Relaxed structures: Al4ZrTiO10

One point defect at a time was put into Al4ZrTiO10: O vacancy (next to 2 Al and 2 Zr); Al vacancy (site 1 of 2). The perfect cell has 48 atoms. Its lattice was held, and the atoms relaxed.

Al4ZrTiO10 (Amm2), relaxed in r2SCAN+D3(BJ)-ATM:
{"group": "Amm2", "cell": {"a": 9.97, "b": 3.603, "c": 9.429}, "sites": [["Al", "4c", 0.19, 0, 0.6386], ["Al", "4c", 0.2924, 0, 0.3611], ["O", "2a", 0, 0, 0.7353], ["O", "2b", 0.5, 0, 0.2811], ["O", "4c", 0.1272, 0, 0.455], ["O", "4c", 0.1785, 0, 0.1872], ["O", "4c", 0.3056, 0, 0.8102], ["O", "4c", 0.356, 0, 0.5397], ["Ti", "2a", 0, 0, 0.3142], ["Zr", "2b", 0.5, 0, 0.6857]]}

A neutral O vacancy (next to 2 Al and 2 Zr) in Al4ZrTiO10 (Amm2), 48-atom cell, relaxed in HSE06:
{"group": "Amm2", "cell": {"a": 9.981, "b": 10.808, "c": 9.433}, "sites": [["Al", "4c", 0.1915, 0, 0.3605], ["Al", "4c", 0.2873, 0, 0.6377], ["Al", "8f", 0.1914, 0.1664, 0.8626], ["Al", "8f", 0.2954, 0.1671, 0.14], ["O", "2a", 0, 0, 0.2618], ["O", "4c", 0.1261, 0, 0.5435], ["O", "4c", 0.1733, 0, 0.8114], ["O", "4c", 0.307, 0, 0.1916], ["O", "4c", 0.3567, 0, 0.4615], ["O", "4d", 0, 0.1675, 0.7619], ["O", "4e", 0.5, 0.1687, 0.2211], ["O", "8f", 0.1283, 0.1678, 0.0459], ["O", "8f", 0.1799, 0.1676, 0.3114], ["O", "8f", 0.3096, 0.164, 0.6905], ["O", "8f", 0.3565, 0.1636, 0.9602], ["Ti", "2a", 0, 0, 0.686], ["Ti", "4d", 0, 0.167, 0.184], ["Zr", "2b", 0.5, 0, 0.3147], ["Zr", "4e", 0.5, 0.1592, 0.8148]]}

A neutral O vacancy (next to 2 Al and 2 Zr) in Al4ZrTiO10 (Amm2), 48-atom cell, relaxed in PBEsol:
{"group": "Amm2", "cell": {"a": 9.944, "b": 10.858, "c": 9.462}, "sites": [["Al", "4c", 0.1906, 0, 0.3604], ["Al", "4c", 0.289, 0, 0.6383], ["Al", "8f", 0.1904, 0.1664, 0.8623], ["Al", "8f", 0.2967, 0.1669, 0.14], ["O", "2a", 0, 0, 0.2643], ["O", "4c", 0.1259, 0, 0.5439], ["O", "4c", 0.1742, 0, 0.812], ["O", "4c", 0.3066, 0, 0.191], ["O", "4c", 0.3576, 0, 0.4611], ["O", "4d", 0, 0.1674, 0.7646], ["O", "4e", 0.5, 0.1686, 0.2187], ["O", "8f", 0.128, 0.1678, 0.0461], ["O", "8f", 0.1804, 0.1676, 0.3121], ["O", "8f", 0.3093, 0.1645, 0.6897], ["O", "8f", 0.3576, 0.1631, 0.9595], ["Ti", "2a", 0, 0, 0.6874], ["Ti", "4d", 0, 0.167, 0.1859], ["Zr", "2b", 0.5, 0, 0.3133], ["Zr", "4e", 0.5, 0.1596, 0.8126]]}

A neutral O vacancy (next to 2 Al and 2 Zr) in Al4ZrTiO10 (Amm2), 48-atom cell, relaxed in r2SCAN:
{"group": "Amm2", "cell": {"a": 9.994, "b": 10.822, "c": 9.451}, "sites": [["Al", "4c", 0.1913, 0, 0.3605], ["Al", "4c", 0.2876, 0, 0.6375], ["Al", "8f", 0.1909, 0.1664, 0.8626], ["Al", "8f", 0.2959, 0.1671, 0.1398], ["O", "2a", 0, 0, 0.2637], ["O", "4c", 0.1263, 0, 0.5434], ["O", "4c", 0.1739, 0, 0.8122], ["O", "4c", 0.3064, 0, 0.1909], ["O", "4c", 0.357, 0, 0.4614], ["O", "4d", 0, 0.1675, 0.7641], ["O", "4e", 0.5, 0.1687, 0.2189], ["O", "8f", 0.1285, 0.1679, 0.0459], ["O", "8f", 0.1808, 0.1676, 0.3121], ["O", "8f", 0.309, 0.164, 0.6897], ["O", "8f", 0.3564, 0.1634, 0.96], ["Ti", "2a", 0, 0, 0.6867], ["Ti", "4d", 0, 0.167, 0.1848], ["Zr", "2b", 0.5, 0, 0.314], ["Zr", "4e", 0.5, 0.1592, 0.8141]]}

A neutral O vacancy (next to 2 Al and 2 Zr) in Al4ZrTiO10 (Amm2), 48-atom cell, relaxed in r2SCAN+D3(BJ)-ATM:
{"group": "Amm2", "cell": {"a": 9.97, "b": 10.809, "c": 9.429}, "sites": [["Al", "4c", 0.191, 0, 0.3605], ["Al", "4c", 0.2875, 0, 0.6376], ["Al", "8f", 0.1907, 0.1664, 0.8627], ["Al", "8f", 0.2961, 0.1671, 0.1398], ["O", "2a", 0, 0, 0.2644], ["O", "4c", 0.1261, 0, 0.5434], ["O", "4c", 0.1741, 0, 0.8124], ["O", "4c", 0.3062, 0, 0.1906], ["O", "4c", 0.3568, 0, 0.4613], ["O", "4d", 0, 0.1675, 0.7647], ["O", "4e", 0.5, 0.1688, 0.2182], ["O", "8f", 0.1284, 0.1679, 0.046], ["O", "8f", 0.1808, 0.1676, 0.3124], ["O", "8f", 0.3088, 0.164, 0.6893], ["O", "8f", 0.3565, 0.1634, 0.9598], ["Ti", "2a", 0, 0, 0.6871], ["Ti", "4d", 0, 0.167, 0.1853], ["Zr", "2b", 0.5, 0, 0.3138], ["Zr", "4e", 0.5, 0.1589, 0.8134]]}

A neutral Al vacancy (site 1 of 2) in Al4ZrTiO10 (Amm2), 48-atom cell, spin-polarized, relaxed in HSE06:
47
Lattice="0 5.4042 -4.7167 0 5.4042 4.7167 9.9807 0 0" pbc="T T T"
Zr 5.01 3.604 -2.998
O 8.141 5.404 -2.974
Zr 5.01 7.205 -2.998
O 1.734 5.404 -2.949
O 9.95 3.603 -2.478
O 9.95 7.206 -2.478
O 5.326 5.404 -2.156
O 6.999 3.453 -1.833
O 3.098 3.697 -1.787
O 3.098 7.111 -1.787
O 6.999 7.355 -1.833
Ti 9.897 5.404 -1.657
Al 7.079 5.404 -1.395
Al 7.103 1.684 -1.289
Al 2.966 1.856 -1.325
Al 2.966 8.952 -1.325
Al 7.103 9.124 -1.289
Al 2.779 5.404 -1.249
O 8.613 5.404 -0.489
O 8.745 1.673 -0.447
O 1.303 1.883 -0.426
O 1.213 5.404 -0.353
O 1.303 8.926 -0.426
O 8.745 9.136 -0.447
O 6.152 5.404 0.178
O 3.57 1.763 0.376
O 6.457 1.827 0.367
O 3.538 5.404 0.383
O 3.57 9.045 0.376
O 6.457 8.982 0.367
Al 8.137 1.747 1.253
Al 1.912 1.765 1.305
Al 1.912 9.043 1.305
Al 8.137 9.061 1.253
Al 1.888 5.404 1.372
O 1.831 3.549 1.793
O 8.173 3.521 1.823
O 1.831 7.259 1.793
O 8.173 7.288 1.823
Zr 4.902 5.404 1.852
O 0.23 5.404 2.34
O 4.808 3.563 2.626
O 4.808 7.246 2.626
O 3.037 5.404 2.948
Ti 0.067 3.626 2.967
O 6.665 5.404 2.984
Ti 0.067 7.182 2.967

A neutral Al vacancy (site 1 of 2) in Al4ZrTiO10 (Amm2), 48-atom cell, spin-polarized, relaxed in PBEsol:
47
Lattice="0 5.4292 -4.7308 0 5.4292 4.7308 9.944 0 0" pbc="T T T"
Zr 4.977 3.618 -2.994
O 1.756 5.429 -2.972
O 8.103 5.429 -2.96
Zr 4.977 7.24 -2.994
O -0.001 3.638 -2.517
O -0.001 7.221 -2.517
O 5.198 5.429 -2.136
O 6.915 3.534 -1.769
O 3.071 3.685 -1.801
O 3.071 7.174 -1.801
O 6.915 7.324 -1.769
Ti 9.892 5.429 -1.687
Al 7.064 1.731 -1.303
Al 2.948 1.847 -1.339
Al 2.827 5.429 -1.29
Al 7.017 5.429 -1.344
Al 2.948 9.011 -1.339
Al 7.064 9.128 -1.303
O 8.607 5.429 -0.482
O 8.718 1.695 -0.439
O 1.284 1.874 -0.447
O 1.237 5.429 -0.376
O 1.284 8.984 -0.447
O 8.718 9.164 -0.439
O 6.147 5.429 0.231
O 3.557 1.778 0.368
O 6.429 1.823 0.383
O 3.553 5.429 0.364
O 6.429 9.036 0.383
O 3.557 9.081 0.368
Al 1.883 1.787 1.293
Al 8.113 1.757 1.264
Al 1.883 9.071 1.293
Al 8.113 9.101 1.264
Al 1.886 5.429 1.361
O 1.819 3.581 1.771
Zr 4.939 5.429 1.838
O 1.819 7.278 1.771
O 8.156 3.501 1.876
O 8.156 7.358 1.876
O 0.209 5.429 2.313
O 4.846 3.587 2.651
O 4.846 7.271 2.651
Ti 0.035 3.652 2.936
O 3.034 5.429 2.936
Ti 0.035 7.207 2.936
O 6.681 5.429 3.026

A neutral Al vacancy (site 1 of 2) in Al4ZrTiO10 (Amm2), 48-atom cell, spin-polarized, relaxed in r2SCAN:
47
Lattice="0 5.411 -4.7256 0 5.411 4.7256 9.9943 0 0" pbc="T T T"
Zr 5.011 3.608 -3.004
O 1.742 5.411 -2.964
O 8.144 5.411 -2.968
Zr 5.011 7.214 -3.004
O 9.97 3.614 -2.501
O 9.97 7.208 -2.501
O 5.318 5.411 -2.143
O 6.997 3.472 -1.807
O 3.092 3.696 -1.79
O 3.092 7.126 -1.79
O 6.997 7.35 -1.807
Ti 9.919 5.411 -1.663
Al 7.083 5.411 -1.377
Al 7.12 1.693 -1.291
Al 2.967 1.854 -1.333
Al 2.794 5.411 -1.261
Al 2.967 8.968 -1.333
Al 7.12 9.129 -1.291
O 8.629 5.411 -0.474
O 8.76 1.672 -0.441
O 1.303 1.882 -0.435
O 1.225 5.411 -0.358
O 1.303 8.94 -0.435
O 8.76 9.15 -0.441
O 6.174 5.411 0.194
O 3.57 1.764 0.372
O 6.47 1.823 0.373
O 3.551 5.411 0.374
O 6.47 8.999 0.373
O 3.57 9.058 0.372
Al 8.154 1.749 1.258
Al 1.905 1.77 1.299
Al 1.905 9.052 1.299
Al 8.154 9.073 1.258
Al 1.894 5.411 1.369
O 8.179 3.512 1.841
O 1.835 3.557 1.782
Zr 4.928 5.411 1.848
O 1.835 7.265 1.782
O 8.179 7.31 1.841
O 0.221 5.411 2.319
O 4.82 3.568 2.641
O 4.82 7.254 2.641
O 3.035 5.411 2.948
Ti 0.056 3.633 2.956
O 6.688 5.411 3.004
Ti 0.056 7.189 2.956

A neutral Al vacancy (site 1 of 2) in Al4ZrTiO10 (Amm2), 48-atom cell, spin-polarized, relaxed in r2SCAN+D3(BJ)-ATM:
47
Lattice="0 5.4043 -4.7145 0 5.4043 4.7145 9.9698 0 0" pbc="T T T"
Zr 4.998 3.604 -2.992
O 1.741 5.404 -2.958
O 8.126 5.404 -2.962
Zr 4.998 7.204 -2.992
O 9.948 3.609 -2.501
O 9.948 7.199 -2.501
O 5.297 5.404 -2.128
O 6.983 3.473 -1.8
O 3.083 3.688 -1.783
O 3.083 7.121 -1.783
O 6.983 7.336 -1.8
Ti 9.896 5.404 -1.662
Al 7.068 5.404 -1.371
Al 7.094 1.694 -1.292
Al 2.958 1.851 -1.327
Al 2.792 5.404 -1.26
Al 2.958 8.958 -1.327
Al 7.094 9.114 -1.292
O 8.612 5.404 -0.466
O 8.736 1.67 -0.444
O 1.296 1.878 -0.435
O 1.224 5.404 -0.358
O 1.296 8.931 -0.435
O 8.736 9.138 -0.444
O 6.165 5.404 0.2
O 3.56 1.761 0.373
O 6.451 1.821 0.372
O 3.548 5.404 0.373
O 3.56 9.047 0.373
O 6.451 8.988 0.372
Al 8.133 1.747 1.253
Al 1.896 1.769 1.297
Al 1.896 9.039 1.297
Al 8.133 9.062 1.253
Al 1.891 5.404 1.363
O 8.156 3.51 1.829
O 1.833 3.555 1.774
Zr 4.919 5.404 1.848
O 1.833 7.254 1.774
O 8.156 7.299 1.829
O 0.216 5.404 2.306
O 4.821 3.564 2.645
O 4.821 7.245 2.645
Ti 0.052 3.631 2.944
O 3.029 5.404 2.944
Ti 0.052 7.178 2.944
O 6.678 5.404 2.997
